Relaxed structures: TiN

In TiN, one N atom in 16 was replaced by C, P or S. All runs used one cell of 32 atoms, in which the atoms and the lattice relaxed.

P substituting for N in TiN (Fm-3m), 1 in 16, relaxed in PBE (VASP):
{"group": "Im-3m", "cell": {"a": 8.608}, "sites": [["N", "6b", 0, 0, 0.5], ["N", "24h", 0, 0.2518, 0.2518], ["P", "2a", 0, 0, 0], ["Ti", "8c", 0.25, 0.25, 0.25], ["Ti", "12d", 0, 0.25, 0.5], ["Ti", "12e", 0, 0, 0.2677]]}
